Computed properties of Fe2MnPt3Ni2 (Pmmm)

Fe2MnPt3Ni2 was modelled from Fe2CoPt3Ni2 (Pmmm; itself made from FePt2Ni by substitution) by replacing Co by Mn.

We optimised the atoms and lattice with plane-wave PBEsol in Quantum ESPRESSO, keeping the symmetry. We then ran optB88-vdW (VASP) on the result. For comparison we relaxed it with the machine-learned potential MACE-MPA-0.

Computing times, on virtual CPUs of a shared server
Method | k-points | One run
PBEsol (Quantum ESPRESSO) | 9×10×5 | 2.9 min on 16 CPUs
optB88-vdW (VASP) | 9×10×5 | not given
MACE-MPA-0 | n/a | under 1 s on 1 CPU
One run is the wall time to compute the 8-atom cell from scratch, at fixed geometry with those k-points, plus any analysis of its bands, orbitals and charges, which differs between methods.

The density of states is a broadened average over interpolated bands, and can be 20% or more from the value at the Fermi level itself. The formation energy's elemental references include antiferromagnetic fcc Mn. The spins were started parallel, and another order may lie lower.

The crystal is orthorhombic (Pmmm). Its primitive cell in POSCAR format:
Fe2MnPt3Ni2
1.0
3.7341 0 0
0 3.7646 0
0 0 7.3208
Fe Mn Ni Pt
2 1 2 3
Direct
0 0 0.7497
0 0 0.2503
0 0.5 0.5
0.5 0.5 0.7485
0.5 0.5 0.2515
0.5 0 0
0 0.5 0
0.5 0 0.5

At 0 K, MACE-MPA-0 finds no imaginary vibration in a supercell of 32 atoms.

Property | PBEsol | MACE-MPA-0 | optB88-vdW
Formation energy (eV/atom) | −0.146 | −0.192 | n/a
Spin moment per atom (μB) | 1.47 | n/a | 1.41
Volume per atom (Å³) | 12.86 | 13.50 | n/a
Bulk modulus (GPa) | n/a | 184 | n/a
Density of states at E_F (states/eV per atom) | 0.83 | n/a | 0.91

It has no band gap in PBEsol.